Tetragonal TiNbGe from first principles

This crystal was built from TiNbGe (P-62m) by relaxing it anew from a structure of space group P4/nmm.

Structure relaxed by r2SCAN in our DFT code. Relaxed separately: PBEsol (our DFT code).

Computing times, on virtual CPUs of a shared AMD EPYC server
Method | k-points | One run
r2SCAN (our DFT code) | 10×10×5 | 47 s on 1 CPU
PBEsol (our DFT code) | 10×10×5 | 28 s on 1 CPU
MS2 (VASP) | 10×10×5 | not given
HSE06 (our DFT code) | 10×10×5 | 2.4 min on 6 CPUs
HSEsol (our DFT code) | 10×10×5 | 1.7 min on 6 CPUs
One run is the wall time to compute the 6-atom cell from scratch, at fixed geometry with those k-points, plus any analysis of its bands, orbitals and charges, which differs between methods.

The plasma energy is the unscreened one, from the bands' slopes on the Fermi surface, which was sampled on a fine grid of its own, and not on the k-mesh. It is not the plasmon's energy, which is shifted by transitions between bands. Among metals that have been measured, Drude fits to optical data mostly come within 10% of such values for simple and noble metals. They are up to about 40% lower for transition metals and their compounds, and lower still for strongly correlated ones. The mean over directions is a root mean square, and can be far from the value in any one direction: here the values in the basal plane and along c differ by a factor of up to 1.6. The resistivity is only the part that phonons cause in a perfect, ordered crystal, by the Boltzmann equation with harmonic phonons and no thermal expansion. In tests, half of 74 compounds measured 1.1 to 2 times r2SCAN's value, or 1.2 to 2.1 times PBEsol's, in part from their defects. A quarter measured more, carbides often several times as much, and a few about a third less than was computed. The mean over directions is the inverse of the mean conductivity, and is near a polycrystal's value.

The crystal is tetragonal, P4/nmm (No. 129, origin choice 1), with a = 3.648 Å, c = 7.367 Å. Its sites are Ti 2a (0, 0, 0); Ge 2c (0, 1/2, 0.264); Nb 2c (1/2, 0, 0.369).

Property | Method and value
Formation energy (eV/atom) | r2SCAN gives −0.558, PBEsol gives −0.569
Volume per atom (Å³) | r2SCAN gives 16.34, PBEsol gives 15.97
Resistivity from phonons at 300 K (mean over directions), in μΩ cm | r2SCAN gives 21.6, PBEsol gives 19.6
Drude plasma energy (mean over directions), in eV | r2SCAN gives 4.17, PBEsol gives 4.14

It has no band gap in r2SCAN, and the states at the Fermi level are mainly Ti d and Nb d. It has none in HSE06 or HSEsol either.

At 0 K, r2SCAN finds no imaginary vibration in a supercell of 192 atoms, though the machine-learned potential PET-OMAD-S finds it unstable against strain. In r2SCAN another structure, of space group P-62m, lies 71 meV/atom lower.